Relaxed structures: NCl

In NCl, every Cl atom was replaced by F, Br or I. Each began in the structure of NCl, and the atoms and the lattice relaxed within its symmetry.

NCl (P-1), relaxed in optPBE-vdW (VASP):
{"group": "P-1", "cell": {"a": 3.825, "b": 5.168, "c": 5.255, "alpha": 108.0, "beta": 90.46, "gamma": 90.98}, "sites": [["Cl", "2i", 0.4191, 0.3862, 0.6142], ["N", "2i", 0.0748, 0.0536, 0.9403]]}

NCl (P-1), relaxed in r2SCAN+rVV10 (VASP):
{"group": "P-1", "cell": {"a": 3.67, "b": 5.043, "c": 5.123, "alpha": 70.9, "beta": 89.88, "gamma": 88.39}, "sites": [["Cl", "2i", 0.4135, 0.614, 0.6143], ["N", "2i", 0.0739, 0.9442, 0.9382]]}

NF (P-1), relaxed in rev-vdW-DF2 (VASP) (doubtful):
{"group": "P-1", "cell": {"a": 3.723, "b": 3.77, "c": 4.75, "alpha": 98.55, "beta": 97.64, "gamma": 91.11}, "sites": [["F", "2i", 0.407, 0.4058, 0.5921], ["N", "2i", 0.0686, 0.0687, 0.925]]}
